Crystal record: CaMnIrGe2 (I-4m2)

The starting structure is a calculated one from the Alexandria database (agm005016830).

PBEsol: plane-wave DFT, gave the structure
PET-OMat-S: machine-learned potential, relaxed for itself
r2SCAN: meta-GGA DFT, relaxed for itself
HSE06: hybrid DFT, relaxed for itself

Computing times, on virtual CPUs of a shared AMD EPYC server
Method | k-points | One run
PBEsol | 10×10×10 | 54 s on 2 CPUs
r2SCAN | 10×10×10 | 96 s on 1 CPU
HSE06 | 10×10×10 | 88 s on 16 CPUs
HSE12s | 10×10×10 | 1.7 min on 16 CPUs
PET-OMat-S | n/a | under 1 s on 1 CPU
PBEsol+DMFT (w2dynamics) | 10×10×10 | not given
One run is the wall time to compute the 5-atom cell from scratch, at fixed geometry with those k-points, plus any analysis of its bands, orbitals and charges, which differs between methods. DMFT's k-points and times are for primitive cells, which can have fewer atoms, and one run covers its bands and all the iterations of its loop.

The formation energy's elemental references include antiferromagnetic fcc Mn. HSE06 tends to make a metal's bands too wide and its moments too large, so a GGA is often nearer to measurement. The density of states is a broadened average over interpolated bands, and can be 20% or more from the value at the Fermi level itself. Bulk CaMnIrGe2 was computed with parallel spins. At its relaxed geometry under PBEsol, one antiparallel start ends about 145 meV per magnetic atom higher, and no other order was tried.

The crystal is tetragonal (I-4m2). Its primitive cell in POSCAR format:
CaMnIrGe2
1.0
0 -4.0107 0
-4.0107 0 0
2.0054 -2.0054 -5.3482
Ca Mn Ge Ir
1 1 2 1
Direct
0 0 0
0.25 0.25 0.5
0.3803 0.6197 0.2394
0.6197 0.3803 0.7606
0.75 0.75 0.5

Formation energy (eV/atom): PBEsol gives −0.534, PET-OMat-S gives −0.524, r2SCAN gives −0.625
Bulk modulus (GPa): PBEsol gives 115, PET-OMat-S gives 98, r2SCAN gives 98
Density of states within 0.4 eV of E_F (states/eV per atom): PBEsol gives 0.45, r2SCAN gives 0.36, HSE06 gives 0.34
Shear modulus (GPa): PBEsol gives 60, PET-OMat-S gives 47, r2SCAN gives 58

At 0 K, PBEsol finds no imaginary vibration at the zone centre.